Relaxed structures: FeNbO4

In FeNbO4, the spins of the Fe atoms were started parallel, alternating in sign from one plane of Fe to the next, or absent. Indices refer to the conventional cell of the ordered crystal (Cmmm). On the tetragonal axes of the simpler crystal in which Fe and Nb aren't told apart, (001) is of the type {001}, (010) is of the type {110} and (110) is of the type {100}. The atoms, the lattice and the sizes of the moments relaxed in each state.

FeNbO4 (Cmmm), spins ferromagnetic, relaxed in PBEsol (VASP):
{"group": "Cmmm", "cell": {"a": 6.523, "b": 6.703, "c": 3.023}, "sites": [["Fe", "2c", 0, 0.5, 0.5], ["Nb", "2a", 0, 0, 0], ["O", "4g", 0.1978, 0.5, 0], ["O", "4j", 0, 0.1934, 0.5]]}

FeNbO4 (Cmmm), spins alternating (001) planes, relaxed in PBEsol (VASP):
{"group": "Cmmm", "cell": {"a": 6.496, "b": 6.626, "c": 3.039}, "sites": [["Fe", "2c", 0, 0.5, 0.5], ["Nb", "2a", 0, 0, 0], ["O", "4g", 0.1981, 0.5, 0], ["O", "4j", 0, 0.1956, 0.5]]}

FeNbO4 (Cmmm), spins alternating (010) planes, relaxed in PBEsol (VASP):
{"group": "Cmmm", "cell": {"a": 6.522, "b": 6.671, "c": 3.027}, "sites": [["Fe", "2c", 0, 0.5, 0.5], ["Nb", "2a", 0, 0, 0], ["O", "4g", 0.1986, 0.5, 0], ["O", "4j", 0, 0.1945, 0.5]]}

FeNbO4 (started in Cmmm), spins alternating (110) planes, relaxed in PBEsol (VASP):
{"group": "P2/m", "cell": {"a": 4.657, "b": 3.033, "c": 4.659, "beta": 91.1}, "sites": [["Fe", "1h", 0.5, 0.5, 0.5], ["Nb", "1a", 0, 0, 0], ["O", "2m", 0.3001, 0, 0.3015], ["O", "2n", 0.1951, 0.5, 0.8049]]}

FeNbO4 (Cmmm), no spin, relaxed in PBEsol (VASP):
{"group": "Cmmm", "cell": {"a": 6.337, "b": 6.444, "c": 2.977}, "sites": [["Fe", "2c", 0, 0.5, 0.5], ["Nb", "2a", 0, 0, 0], ["O", "4g", 0.1861, 0.5, 0], ["O", "4j", 0, 0.2041, 0.5]]}
